Relaxed structures: VMoSTe3

In VMoSTe3, one Te atom in 12 (site 2 of 3) was replaced by As, Br or I. All runs used one cell of 24 atoms, in which the atoms and the lattice relaxed.

As substituting for Te (site 2 of 3) in VMoSTe3 (P3m1), 1 in 12, spin-polarized, relaxed in rVV10:
{"group": "P3m1", "cell": {"a": 6.99, "c": 13.571}, "sites": [["As", "1a", 0, 0, 0.6234], ["Mo", "1a", 0, 0, 0.2698], ["Mo", "3d", 0.5001, 0.0001, 0.2704], ["S", "1b", "1/3", "2/3", 0.3766], ["S", "3d", 0.3321, 0.1661, 0.377], ["Te", "1a", 0, 0, 0.8786], ["Te", "1b", "1/3", "2/3", 0.1304], ["Te", "3d", 0.334, 0.167, 0.1305], ["Te", "3d", 0.5004, 0.0007, 0.8708], ["Te", "3d", 0.5006, 0.0012, 0.6075], ["V", "1b", "1/3", "2/3", 0.7394], ["V", "3d", 0.3192, 0.1596, 0.7378]]}

Br substituting for Te (site 2 of 3) in VMoSTe3 (P3m1), 1 in 12, spin-polarized, relaxed in rVV10:
{"group": "P3m1", "cell": {"a": 6.991, "c": 13.609}, "sites": [["Br", "1a", 0, 0, 0.6215], ["Mo", "1a", 0, 0, 0.2695], ["Mo", "3d", 0.5, 0, 0.2695], ["S", "1b", "1/3", "2/3", 0.3759], ["S", "3d", 0.3331, 0.1666, 0.3762], ["Te", "1a", 0, 0, 0.874], ["Te", "1b", "1/3", "2/3", 0.1302], ["Te", "3d", 0.0001, 0.5001, 0.6081], ["Te", "3d", 0.3334, 0.1667, 0.1303], ["Te", "3d", 0.5007, 0.0015, 0.8721], ["V", "1b", "1/3", "2/3", 0.7409], ["V", "3d", 0.3334, 0.1667, 0.74]]}

I substituting for Te (site 2 of 3) in VMoSTe3 (P3m1), 1 in 12, spin-polarized, relaxed in rVV10:
{"group": "P3m1", "cell": {"a": 7.026, "c": 13.62}, "sites": [["I", "1a", 0, 0, 0.6096], ["Mo", "1a", 0, 0, 0.2689], ["Mo", "3d", 0.0002, 0.5001, 0.2687], ["S", "1b", "1/3", "2/3", 0.3749], ["S", "3d", 0.3336, 0.1668, 0.3749], ["Te", "1a", 0, 0, 0.872], ["Te", "1b", "1/3", "2/3", 0.13], ["Te", "3d", 0.0004, 0.5002, 0.6103], ["Te", "3d", 0.3332, 0.1666, 0.1301], ["Te", "3d", 0.5005, 0.001, 0.8744], ["V", "1b", "1/3", "2/3", 0.7432], ["V", "3d", 0.3389, 0.1695, 0.7421]]}
